Relaxed structures: Li3IrO4

One point defect at a time was put into Li3IrO4: Li vacancy (site 1 of 2); Li vacancy (site 2 of 2); Ir-on-Li antisite (site 2 of 2). The perfect cell has 32 atoms. Its lattice was held, and the atoms relaxed.

A neutral Li vacancy (site 1 of 2) in Li3IrO4 (P-1), 32-atom cell, spin-polarized, relaxed in r2SCAN:
{"group": "P-1", "cell": {"a": 6.113, "b": 6.325, "c": 7.823, "alpha": 88.95, "beta": 78.35, "gamma": 75.9}, "sites": [["Ir", "2i", 0.248, 0.7516, 0.2476], ["Ir", "2i", 0.2498, 0.249, 0.7527], ["Li", "1d", 0.5, 0, 0], ["Li", "1g", 0, 0.5, 0.5], ["Li", "1h", 0.5, 0.5, 0.5], ["Li", "2i", 0.1244, 0.355, 0.1328], ["Li", "2i", 0.1312, 0.863, 0.6386], ["Li", "2i", 0.3611, 0.6443, 0.8706], ["Li", "2i", 0.3726, 0.1392, 0.3741], ["O", "2i", 0.0595, 0.1913, 0.5848], ["O", "2i", 0.0597, 0.6868, 0.0869], ["O", "2i", 0.1886, 0.5496, 0.6943], ["O", "2i", 0.1982, 0.0461, 0.2005], ["O", "2i", 0.3098, 0.4556, 0.3089], ["O", "2i", 0.3234, 0.9523, 0.8006], ["O", "2i", 0.4426, 0.3086, 0.919], ["O", "2i", 0.4426, 0.8029, 0.4166]]}

A neutral Li vacancy (site 1 of 2) in Li3IrO4 (P-1), 32-atom cell, spin-polarized, relaxed in PBEsol:
{"group": "P-1", "cell": {"a": 6.11, "b": 6.329, "c": 7.795, "alpha": 89.19, "beta": 78.32, "gamma": 75.9}, "sites": [["Ir", "2i", 0.2484, 0.2492, 0.753], ["Ir", "2i", 0.2494, 0.7513, 0.2477], ["Li", "1d", 0.5, 0, 0], ["Li", "1g", 0, 0.5, 0.5], ["Li", "1h", 0.5, 0.5, 0.5], ["Li", "2i", 0.1278, 0.3547, 0.1345], ["Li", "2i", 0.1284, 0.8634, 0.6409], ["Li", "2i", 0.3628, 0.6448, 0.8692], ["Li", "2i", 0.3733, 0.1394, 0.3739], ["O", "2i", 0.0578, 0.1912, 0.5861], ["O", "2i", 0.0596, 0.6883, 0.0878], ["O", "2i", 0.1884, 0.5496, 0.6939], ["O", "2i", 0.2003, 0.0472, 0.2003], ["O", "2i", 0.3111, 0.4541, 0.3092], ["O", "2i", 0.3232, 0.9527, 0.8015], ["O", "2i", 0.4415, 0.3097, 0.918], ["O", "2i", 0.4443, 0.8029, 0.4159]]}

A neutral Li vacancy (site 2 of 2) in Li3IrO4 (P-1), 32-atom cell, spin-polarized, relaxed in r2SCAN:
31
Lattice="-0.0202 -6.1129 0.0079 3.7721 1.5344 4.8399 -5.8965 -1.5541 4.901" pbc="T T T"
O 0.692 -3.054 1.91
O 0.626 -0.034 1.882
Ir -0.525 -4.576 2.453
Ir -0.488 -1.502 2.473
O -1.734 -6.097 2.989
O -1.726 -3.033 2.954
Li 1.663 -3.145 3.722
Li -3.255 -4.607 3.785
Li -3.243 -1.558 3.779
O -4.577 -6.132 4.193
O 0.184 -4.53 4.182
O -4.613 -3.065 4.209
O 0.175 -1.611 4.172
Li 3.702 -1.501 4.824
Li 3.731 1.516 4.796
Li -1.087 -6.083 4.889
Li -1.142 -3.094 4.896
O 2.464 -3.064 5.547
O -2.369 -4.587 5.567
O -2.383 -1.538 5.574
O 2.466 -0.038 5.661
Li 1.103 -4.624 5.921
Li -3.735 -6.097 6.01
Li -3.741 -3.057 6.029
Li 1.084 -1.54 5.962
O -0.386 -3.04 6.776
O -0.374 -0.035 6.76
Ir -1.58 -4.589 7.302
Ir -1.609 -1.536 7.309
O -2.793 -6.084 7.823
O -2.778 -3.088 7.823

A neutral Li vacancy (site 2 of 2) in Li3IrO4 (P-1), 32-atom cell, spin-polarized, relaxed in PBEsol:
31
Lattice="-0.0204 -6.1104 0.0069 3.7634 1.5348 4.8512 -5.8628 -1.5529 4.8963" pbc="T T T"
O 0.68 -3.059 1.919
O 0.63 -0.018 1.902
Ir -0.519 -4.584 2.454
Ir -0.496 -1.516 2.474
O -1.725 -3.044 2.948
O -1.719 -6.1 2.98
Li 1.636 -3.082 3.744
Li -3.22 -4.602 3.784
Li -3.214 -1.571 3.778
O -4.551 -6.135 4.186
O 0.181 -4.514 4.186
O -4.577 -3.071 4.207
O 0.19 -1.607 4.196
Li 3.688 -1.478 4.839
Li 3.693 1.486 4.824
Li -1.051 -6.106 4.88
Li -1.111 -3.071 4.891
O -2.348 -4.594 5.573
O 2.464 -3.049 5.559
O -2.366 -1.54 5.576
O 2.479 -0.016 5.634
Li 1.124 -4.624 5.907
Li 1.109 -1.496 5.94
Li -3.731 -6.121 6.018
Li -3.73 -3.046 6.034
O -0.386 -3.051 6.791
O -0.369 -0.037 6.774
Ir -1.561 -4.593 7.307
Ir -1.588 -1.54 7.315
O -2.756 -6.087 7.823
O -2.745 -3.091 7.822

A neutral Ir-on-Li antisite (site 2 of 2) in Li3IrO4 (P-1), 32-atom cell, spin-polarized, relaxed in r2SCAN:
32
Lattice="-0.0202 -6.1129 0.0079 3.7721 1.5344 4.8399 -5.8965 -1.5541 4.901" pbc="T T T"
O 0.649 -3.065 1.945
O 0.737 -0.009 1.919
Ir -0.586 -4.57 2.429
Ir -0.583 -1.534 2.414
O -1.768 -6.092 2.972
O -1.786 -3.028 2.984
Ir 1.672 0.002 3.715
Li -3.26 -4.691 3.795
Li 1.546 -3.064 3.784
Li -3.224 -1.524 3.778
O 0.338 -4.681 4.209
O -4.569 -3.085 4.188
O 0.328 -1.425 4.164
O -4.589 -6.14 4.256
Li -5.829 -7.511 4.913
Li -1.152 -6.083 4.89
Li -5.834 -4.732 4.935
Li -1.273 -3.133 4.892
O -2.424 -4.602 5.539
O 2.397 -3.023 5.484
O 2.444 0.008 5.489
O -2.342 -1.547 5.555
Li -3.694 -6.073 5.941
Li -3.73 -3.133 5.936
Li 1.049 -4.425 6.05
Li 1.072 -1.663 6.033
O -0.386 -3.118 6.75
O -0.391 0.025 6.771
Ir -1.623 -4.614 7.32
Ir -1.522 -1.553 7.277
O -2.822 -2.988 7.849
O -2.852 -6.254 7.874

A neutral Ir-on-Li antisite (site 2 of 2) in Li3IrO4 (P-1), 32-atom cell, spin-polarized, relaxed in PBEsol:
32
Lattice="-0.0204 -6.1104 0.0069 3.7634 1.5348 4.8512 -5.8628 -1.5529 4.8963" pbc="T T T"
O 0.728 0.007 1.908
O 0.641 -3.048 1.954
Ir -0.573 -4.561 2.437
Ir -0.566 -1.522 2.436
O -1.741 -6.085 2.962
O -1.756 -3.034 2.985
Ir 1.656 -0.023 3.722
Li -3.25 -4.665 3.796
Li 1.569 -3.067 3.788
Li -3.226 -1.559 3.787
O -4.583 -6.146 4.238
O 0.359 -4.684 4.206
O -4.532 -3.098 4.192
O 0.343 -1.452 4.185
Li -5.82 -7.568 4.908
Li -1.165 -6.107 4.899
Li -5.8 -4.687 4.936
Li -1.26 -3.112 4.908
O 2.403 -2.986 5.506
O -2.339 -1.551 5.532
O 2.509 0.118 5.469
O -2.408 -4.615 5.554
Li -3.682 -6.124 5.939
Li -3.709 -3.121 5.926
Li 1.1 -4.428 6.04
Li 1.086 -1.626 6.05
O -0.394 -3.137 6.762
O -0.387 0.02 6.778
Ir -1.617 -4.615 7.329
Ir -1.513 -1.556 7.278
O -2.81 -2.983 7.849
O -2.827 -6.239 7.861
